Relaxed structures: BaCo2Ge2

The amount of Zn in BaCo2Ge2 was varied, by putting it in place of one Co atom in cells of 25 and 10 atoms. In each cell the atoms and the lattice relaxed.

BaCo2Ge2 (I4/mmm), relaxed in r2SCAN (our DFT code):
{"group": "I4/mmm", "cell": {"a": 3.983, "c": 12.342}, "sites": [["Ba", "2a", 0, 0, 0], ["Co", "4d", 0, 0.5, 0.25], ["Ge", "4e", 0, 0, 0.3437]]}

BaCo2Ge2 (I4/mmm), relaxed in LDA (Quantum ESPRESSO):
{"group": "I4/mmm", "cell": {"a": 3.919, "c": 11.889}, "sites": [["Ba", "2a", 0, 0, 0], ["Co", "4d", 0, 0.5, 0.25], ["Ge", "4e", 0, 0, 0.3472]]}

BaCo2Ge2 (I4/mmm), relaxed in r2SCAN+rVV10 (our DFT code):
{"group": "I4/mmm", "cell": {"a": 3.97, "c": 12.209}, "sites": [["Ba", "2a", 0, 0, 0], ["Co", "4d", 0, 0.5, 0.25], ["Ge", "4e", 0, 0, 0.3448]]}

BaCo2Ge2 (I4/mmm), relaxed in HSE06 (our DFT code):
{"group": "I4/mmm", "cell": {"a": 4.02, "c": 11.941}, "sites": [["Ba", "2a", 0, 0, 0], ["Co", "4d", 0, 0.5, 0.25], ["Ge", "4e", 0, 0, 0.3416]]}

Zn substituting for Co in BaCo2Ge2 (I4/mmm), 10% Zn, relaxed in r2SCAN (our DFT code):
{"group": "I-4", "cell": {"a": 8.994, "c": 12.294}, "sites": [["Ba", "2c", 0, 0.5, 0.25], ["Ba", "8g", 0.0983, 0.1985, 0.7513], ["Co", "2b", 0, 0, 0.5], ["Co", "8g", 0.0988, 0.6993, 0.9998], ["Co", "8g", 0.1, 0.7011, 0.5015], ["Ge", "4f", 0, 0.5, 0.5938], ["Ge", "8g", 0.0992, 0.2012, 0.4077], ["Ge", "8g", 0.106, 0.21, 0.0976], ["Zn", "2a", 0, 0, 0]]}

Zn substituting for Co in BaCo2Ge2 (I4/mmm), 10% Zn, relaxed in PBEsol (our DFT code):
{"group": "I-4", "cell": {"a": 8.992, "c": 11.79}, "sites": [["Ba", "2c", 0, 0.5, 0.25], ["Ba", "8g", 0.098, 0.1984, 0.751], ["Co", "2b", 0, 0, 0.5], ["Co", "8g", 0.0983, 0.6993, 0.9996], ["Co", "8g", 0.1005, 0.7012, 0.5017], ["Ge", "4f", 0, 0.5, 0.5976], ["Ge", "8g", 0.0992, 0.2019, 0.4044], ["Ge", "8g", 0.1057, 0.2092, 0.1016], ["Zn", "2a", 0, 0, 0]]}

Zn substituting for Co in BaCo2Ge2 (I4/mmm), 10% Zn, relaxed in r2SCAN+rVV10 (our DFT code):
{"group": "I-4", "cell": {"a": 8.968, "c": 12.152}, "sites": [["Ba", "2c", 0, 0.5, 0.25], ["Ba", "8g", 0.0982, 0.1984, 0.7512], ["Co", "2b", 0, 0, 0.5], ["Co", "8g", 0.0988, 0.6993, 0.9998], ["Co", "8g", 0.1001, 0.701, 0.5015], ["Ge", "4f", 0, 0.5, 0.595], ["Ge", "8g", 0.0993, 0.2013, 0.4066], ["Ge", "8g", 0.1059, 0.2098, 0.0989], ["Zn", "2a", 0, 0, 0]]}

Zn substituting for Co in BaCo2Ge2 (I4/mmm), 10% Zn, relaxed in HSE06 (our DFT code):
{"group": "I-4", "cell": {"a": 9.076, "c": 11.91}, "sites": [["Ba", "2c", 0, 0.5, 0.25], ["Ba", "8g", 0.0982, 0.1993, 0.751], ["Co", "2b", 0, 0, 0.5], ["Co", "8g", 0.0998, 0.6985, 0.0003], ["Co", "8g", 0.101, 0.7013, 0.5016], ["Ge", "4f", 0, 0.5, 0.5909], ["Ge", "8g", 0.0985, 0.201, 0.4094], ["Ge", "8g", 0.1057, 0.2097, 0.0971], ["Zn", "2a", 0, 0, 0]]}

Zn substituting for Co in BaCo2Ge2 (I4/mmm), 25% Zn, spin-polarized, relaxed in r2SCAN (our DFT code):
10
Lattice="4.1708 4.1708 0 4.1385 -4.1385 0 -2.0854 -2.0854 -5.9741" pbc="T T T"
Ge 0.123 -0.007 -4.16
Ge 4.032 0.023 -4.16
Zn 2.061 -4.147 -2.987
Co -0.008 -2.077 -2.987
Co 4.147 -2.061 -2.987
Co 2.077 0.008 -2.987
Ge 2.063 -1.946 -1.814
Ge 2.092 1.962 -1.814
Ba 4.108 -4.108 0
Ba 4.186 -0.015 0

Zn substituting for Co in BaCo2Ge2 (I4/mmm), 25% Zn, spin-polarized, relaxed in PBEsol (our DFT code):
10
Lattice="4.0736 4.0736 0 4.0859 -4.0859 0 -2.0368 -2.0368 -5.858" pbc="T T T"
Ge 0.1 -0.009 -4.116
Ge 3.98 0.003 -4.116
Zn 2.046 -4.083 -2.929
Co 0.003 -2.04 -2.929
Co 4.083 -2.046 -2.929
Co 2.04 -0.003 -2.929
Ge 2.034 -1.943 -1.742
Ge 2.046 1.937 -1.742
Ba 4.052 -4.052 0
Ba 4.114 -0.04 0

Zn substituting for Co in BaCo2Ge2 (I4/mmm), 25% Zn, spin-polarized, relaxed in LDA (Quantum ESPRESSO) (doubtful):
10
Lattice="3.9919 3.9919 0 4.0023 -4.0023 0 -1.996 -1.996 -5.9101" pbc="T T T"
Ge 0.096 -0.01 -4.154
Ge 3.901 0.005 -4.154
Zn 2.004 -4 -2.955
Co 0.003 -1.999 -2.955
Co 4 -2.004 -2.955
Co 1.999 -0.003 -2.955
Ge 1.991 -1.905 -1.756
Ge 2.006 1.9 -1.756
Ba 3.967 -3.967 0
Ba 4.033 -0.041 0

Zn substituting for Co in BaCo2Ge2 (I4/mmm), 25% Zn, spin-polarized, relaxed in r2SCAN+rVV10 (our DFT code):
10
Lattice="4.1583 4.1583 0 4.1277 -4.1277 0 -2.0792 -2.0792 -5.8902" pbc="T T T"
Ge 0.121 -0.008 -4.12
Ge 4.022 0.024 -4.12
Zn 2.056 -4.135 -2.945
Co -0.008 -2.072 -2.945
Co 4.135 -2.056 -2.945
Co 2.072 0.008 -2.945
Ge 2.055 -1.943 -1.77
Ge 2.088 1.959 -1.77
Ba 4.094 -4.094 0
Ba 4.176 -0.018 0
